Relaxed structures: In2Al3PAs4

Films of In2Al3PAs4 with (010) faces were cut to different thicknesses. Each has the bulk's composition, and bare surfaces. Indices refer to the conventional cell of the ordered crystal (Cm). The in-plane lattice was held at the bulk's, and all atoms relaxed.

In2Al3PAs4 (Cm), relaxed in HSE06:
{"group": "Cm", "cell": {"a": 21.317, "b": 4.097, "c": 5.803, "beta": 105.65}, "sites": [["Al", "2a", 0.2013, 0, 0.1905], ["Al", "2a", 0.296, 0.5, 0.8015], ["Al", "2a", 0.4999, 0.5, 0.0008], ["As", "2a", 0.0013, 0.5, 0.7674], ["As", "2a", 0.1014, 0, 0.3257], ["As", "2a", 0.2921, 0, 0.5577], ["As", "2a", 0.3984, 0.5, 0.1241], ["In", "2a", 0.1058, 0.5, 0.6086], ["In", "2a", 0.3974, 0, 0.4014], ["P", "2a", 0.2063, 0.5, 0.9722]]}

In2Al3PAs4 (Cm), relaxed in PBEsol:
{"group": "Cm", "cell": {"a": 21.271, "b": 4.09, "c": 5.784, "beta": 105.64}, "sites": [["Al", "2a", 0.2013, 0, 0.1898], ["Al", "2a", 0.296, 0.5, 0.8011], ["Al", "2a", 0.4998, 0.5, 0.001], ["As", "2a", 0.0014, 0.5, 0.7674], ["As", "2a", 0.1015, 0, 0.326], ["As", "2a", 0.2921, 0, 0.5575], ["As", "2a", 0.3983, 0.5, 0.1242], ["In", "2a", 0.106, 0.5, 0.6089], ["In", "2a", 0.3973, 0, 0.4017], ["P", "2a", 0.2063, 0.5, 0.9724]]}

In2Al3PAs4 (Cm), relaxed in r2SCAN:
{"group": "Cm", "cell": {"a": 21.315, "b": 4.095, "c": 5.802, "beta": 105.65}, "sites": [["Al", "2a", 0.2013, 0, 0.191], ["Al", "2a", 0.2961, 0.5, 0.8015], ["Al", "2a", 0.4999, 0.5, 0.0007], ["As", "2a", 0.0013, 0.5, 0.7678], ["As", "2a", 0.1014, 0, 0.325], ["As", "2a", 0.292, 0, 0.5579], ["As", "2a", 0.3985, 0.5, 0.1235], ["In", "2a", 0.1057, 0.5, 0.6086], ["In", "2a", 0.3973, 0, 0.4013], ["P", "2a", 0.2064, 0.5, 0.9727]]}

The (010) surface of In2Al3PAs4 (Cm), 4.1 Å film, relaxed in HSE06:
20
Lattice="20.5269 -0.0005 0 -0.0144 5.8025 0 0 0 15.0448" pbc="T T F"
As 0.037 1.581 5.993
As 16.232 1.587 6.15
P 4.289 1.593 6.433
As 8.223 1.809 6.432
As 12.247 1.813 6.365
In 2.118 2.65 7.147
In 18.433 2.656 7.055
Al 14.353 2.691 7.217
Al 6.135 2.656 7.365
Al 10.25 2.722 7.431
Al 20.506 5.623 7.613
Al 16.392 5.557 7.679
Al 4.082 5.593 7.827
In 12.374 5.551 7.897
In 8.163 5.557 7.99
P 14.546 4.494 8.611
As 18.479 4.71 8.613
As 1.976 4.715 8.68
As 5.961 4.488 8.894
As 10.293 4.482 9.052

The (010) surface of In2Al3PAs4 (Cm), 4.1 Å film, relaxed in PBEsol:
20
Lattice="20.4838 0 0 -0.0142 5.7843 0 0 0 15.0448" pbc="T T F"
As 0.039 1.587 5.976
As 16.198 1.591 6.125
P 4.282 1.595 6.418
As 8.205 1.807 6.428
As 12.218 1.811 6.353
In 18.395 2.64 7.066
In 2.113 2.633 7.166
Al 14.324 2.678 7.228
Al 6.122 2.644 7.39
Al 10.229 2.706 7.453
Al 20.463 5.598 7.592
Al 16.357 5.536 7.655
Al 4.074 5.57 7.816
In 12.347 5.525 7.879
In 8.146 5.532 7.979
P 14.517 4.487 8.626
As 18.439 4.699 8.617
As 1.969 4.703 8.692
As 5.949 4.483 8.92
As 10.274 4.48 9.069

The (010) surface of In2Al3PAs4 (Cm), 4.1 Å film, relaxed in r2SCAN:
20
Lattice="20.5244 -0.0004 0 -0.0144 5.8025 0 0 0 15.0448" pbc="T T F"
As 0.036 1.579 5.998
As 16.229 1.585 6.161
P 4.29 1.592 6.437
As 8.223 1.813 6.434
As 12.245 1.817 6.368
In 18.431 2.655 7.06
In 2.116 2.648 7.152
Al 14.35 2.69 7.216
Al 6.137 2.656 7.361
Al 10.249 2.723 7.427
Al 20.504 5.624 7.618
Al 16.392 5.557 7.684
Al 4.081 5.591 7.829
In 12.371 5.549 7.893
In 8.162 5.556 7.984
P 14.545 4.493 8.608
As 18.478 4.714 8.611
As 1.976 4.719 8.676
As 5.959 4.486 8.884
As 10.291 4.48 9.047

The (010) surface of In2Al3PAs4 (Cm), 6.1 Å film, relaxed in HSE06:
30
Lattice="20.5269 -0.0005 0 -0.0144 5.8025 0 0 0 17.0896" pbc="T T F"
As 8.216 1.557 6.174
As 12.294 1.577 6.2
As 0.024 1.31 6.266
As 16.202 1.357 6.322
P 4.294 1.384 6.425
In 2.169 2.683 6.827
In 18.398 2.678 6.821
Al 6.181 2.648 6.908
Al 10.243 2.695 6.864
Al 14.295 2.719 6.94
In 12.396 0.247 8.545
Al 16.311 0.207 8.545
Al 0.005 0.262 8.545
Al 4.171 0.283 8.545
In 8.181 0.272 8.545
As 6.058 4.47 8.545
As 10.263 4.463 8.545
P 14.432 4.462 8.545
As 2.077 4.698 8.545
As 18.427 4.691 8.545
Al 14.295 2.719 10.149
Al 6.181 2.648 10.182
Al 10.243 2.695 10.225
In 2.169 2.683 10.262
In 18.398 2.678 10.269
P 4.294 1.384 10.665
As 0.024 1.31 10.823
As 16.202 1.357 10.768
As 8.216 1.557 10.916
As 12.294 1.577 10.889

The (010) surface of In2Al3PAs4 (Cm), 6.1 Å film, relaxed in PBEsol:
30
Lattice="20.4838 0 0 -0.0142 5.7843 0 0 0 17.0896" pbc="T T F"
As 8.199 1.54 6.163
As 12.268 1.557 6.193
As 0.024 1.296 6.256
As 16.169 1.343 6.31
P 4.284 1.371 6.412
In 2.163 2.667 6.849
In 18.36 2.661 6.844
Al 6.171 2.634 6.925
Al 10.221 2.679 6.88
Al 14.264 2.703 6.957
Al 16.273 0.231 8.545
Al 0.003 0.283 8.545
Al 4.162 0.307 8.545
In 8.162 0.299 8.545
In 12.377 0.268 8.545
As 6.045 4.472 8.545
As 10.242 4.466 8.545
P 14.402 4.462 8.545
As 2.073 4.697 8.545
As 18.385 4.691 8.545
Al 14.264 2.703 10.133
Al 6.171 2.634 10.165
In 2.163 2.667 10.241
Al 10.221 2.679 10.209
In 18.36 2.661 10.246
P 4.284 1.371 10.678
As 0.024 1.296 10.833
As 16.169 1.343 10.779
As 8.199 1.54 10.927
As 12.268 1.557 10.897

The (010) surface of In2Al3PAs4 (Cm), 6.1 Å film, relaxed in r2SCAN:
30
Lattice="20.5244 -0.0004 0 -0.0144 5.8025 0 0 0 17.0896" pbc="T T F"
As 8.217 1.561 6.175
As 12.29 1.58 6.201
As 0.023 1.308 6.267
As 16.199 1.357 6.324
P 4.295 1.384 6.425
In 2.167 2.684 6.826
In 18.396 2.68 6.82
Al 6.182 2.648 6.902
Al 10.242 2.696 6.858
Al 14.293 2.718 6.934
In 12.392 0.246 8.545
Al 16.31 0.206 8.545
Al 0.005 0.263 8.545
Al 4.172 0.28 8.545
In 8.181 0.271 8.545
As 6.057 4.464 8.545
As 10.261 4.456 8.545
P 14.432 4.456 8.545
As 2.076 4.703 8.545
As 18.426 4.697 8.545
Al 6.182 2.648 10.188
Al 10.242 2.696 10.232
Al 14.293 2.718 10.156
In 2.167 2.684 10.264
In 18.396 2.68 10.27
P 4.295 1.384 10.664
As 0.023 1.308 10.823
As 16.199 1.357 10.766
As 8.217 1.561 10.915
As 12.29 1.58 10.889

The (010) surface of In2Al3PAs4 (Cm), 8.2 Å film, relaxed in HSE06:
40
Lattice="20.5269 -0.0005 0 -0.0144 5.8025 0 0 0 19.1344" pbc="T T F"
As 0.037 1.31 6.117
As 8.22 1.576 6.24
As 12.278 1.597 6.242
As 16.174 1.355 6.255
P 4.317 1.371 6.433
In 18.402 2.584 6.846
In 2.168 2.607 6.886
Al 6.177 2.602 7.068
Al 10.241 2.641 7.068
Al 14.299 2.659 7.071
Al 0.004 0.152 8.287
Al 16.334 0.106 8.369
In 12.398 0.138 8.452
Al 4.151 0.194 8.46
In 8.174 0.161 8.484
As 2.069 4.632 8.507
As 18.439 4.623 8.459
P 14.46 4.409 8.628
As 6.026 4.407 8.681
As 10.265 4.394 8.738
As 0.008 1.493 10.396
P 4.204 1.507 10.506
As 16.297 1.506 10.454
As 12.339 1.73 10.628
As 8.182 1.722 10.675
In 2.128 3.039 10.682
Al 14.408 3.095 10.674
In 18.43 3.062 10.651
Al 6.063 3.008 10.766
Al 10.261 3.053 10.847
Al 16.434 5.503 12.066
Al 20.498 5.542 12.067
Al 4.029 5.56 12.063
In 12.424 5.508 12.249
In 8.131 5.485 12.289
P 14.573 4.272 12.701
As 5.903 4.257 12.879
As 2.007 4.498 12.892
As 18.476 4.477 12.894
As 10.294 4.211 13.017

The (010) surface of In2Al3PAs4 (Cm), 8.2 Å film, relaxed in PBEsol:
40
Lattice="20.4838 0 0 -0.0142 5.7843 0 0 0 19.1344" pbc="T T F"
As 0.04 1.308 6.102
As 16.136 1.348 6.238
As 8.203 1.554 6.244
As 12.25 1.575 6.243
P 4.311 1.361 6.42
In 2.166 2.59 6.912
In 18.362 2.563 6.87
Al 6.17 2.583 7.098
Al 10.219 2.615 7.1
Al 14.265 2.638 7.096
Al 0.004 0.164 8.275
Al 16.297 0.119 8.358
In 12.374 0.144 8.463
Al 4.144 0.208 8.459
In 8.156 0.17 8.5
As 2.065 4.629 8.51
As 18.398 4.621 8.455
P 14.431 4.405 8.635
As 6.011 4.402 8.696
As 10.243 4.388 8.754
As 0.008 1.496 10.38
As 16.261 1.51 10.439
P 4.196 1.512 10.499
As 12.314 1.737 10.625
In 18.391 3.063 10.634
As 8.164 1.729 10.68
In 2.125 3.036 10.671
Al 14.379 3.1 10.676
Al 6.048 3.012 10.776
Al 10.239 3.056 10.859
Al 4.016 5.53 12.038
Al 16.405 5.475 12.037
Al 20.454 5.507 12.034
In 12.401 5.482 12.222
In 8.113 5.455 12.265
P 14.546 4.253 12.714
As 5.887 4.24 12.896
As 18.438 4.446 12.89
As 2.001 4.467 12.891
As 10.275 4.2 13.033

The (010) surface of In2Al3PAs4 (Cm), 8.2 Å film, relaxed in r2SCAN:
40
Lattice="20.5244 -0.0004 0 -0.0144 5.8025 0 0 0 19.1344" pbc="T T F"
As 0.037 1.305 6.12
As 8.221 1.578 6.244
As 12.274 1.598 6.245
As 16.17 1.353 6.261
P 4.319 1.369 6.436
In 18.4 2.584 6.84
In 2.166 2.607 6.881
Al 6.18 2.604 7.058
Al 10.24 2.645 7.059
Al 14.296 2.661 7.058
Al 0.004 0.153 8.29
Al 16.332 0.106 8.373
In 12.396 0.139 8.457
Al 4.152 0.19 8.462
In 8.173 0.162 8.489
As 2.067 4.635 8.502
As 18.437 4.626 8.453
P 14.46 4.404 8.622
As 6.025 4.403 8.674
As 10.263 4.391 8.734
As 0.008 1.49 10.401
P 4.205 1.503 10.512
As 16.294 1.502 10.46
As 12.337 1.734 10.633
In 18.428 3.063 10.645
As 8.182 1.725 10.681
In 2.126 3.041 10.678
Al 14.407 3.091 10.673
Al 6.063 3.007 10.762
Al 10.259 3.054 10.844
Al 16.435 5.505 12.077
Al 20.495 5.546 12.075
Al 4.027 5.562 12.076
In 8.13 5.486 12.294
In 12.421 5.508 12.253
P 14.574 4.27 12.698
As 5.901 4.254 12.873
As 2.004 4.499 12.889
As 18.476 4.479 12.89
As 10.292 4.206 13.015
